Relaxed structures: CuZn2InSe4

In CuZn2InSe4, every Cu atom was replaced by Li, Ag or Au. Each began in the structure of CuZn2InSe4, and the atoms and the lattice relaxed within its symmetry.

CuZn2InSe4 (I-42m), relaxed in PBE (Quantum ESPRESSO):
{"group": "I-42m", "cell": {"a": 5.797, "c": 11.619}, "sites": [["Cu", "2a", 0, 0, 0], ["In", "2b", 0, 0, 0.5], ["Se", "8i", 0.2349, 0.2349, 0.1281], ["Zn", "4d", 0, 0.5, 0.25]]}

AgZn2InSe4 (I-42m), relaxed in PBE (Quantum ESPRESSO):
{"group": "I-42m", "cell": {"a": 5.928, "c": 11.871}, "sites": [["Ag", "2a", 0, 0, 0], ["In", "2b", 0, 0, 0.5], ["Se", "8i", 0.2491, 0.2491, 0.6347], ["Zn", "4d", 0, 0.5, 0.25]]}
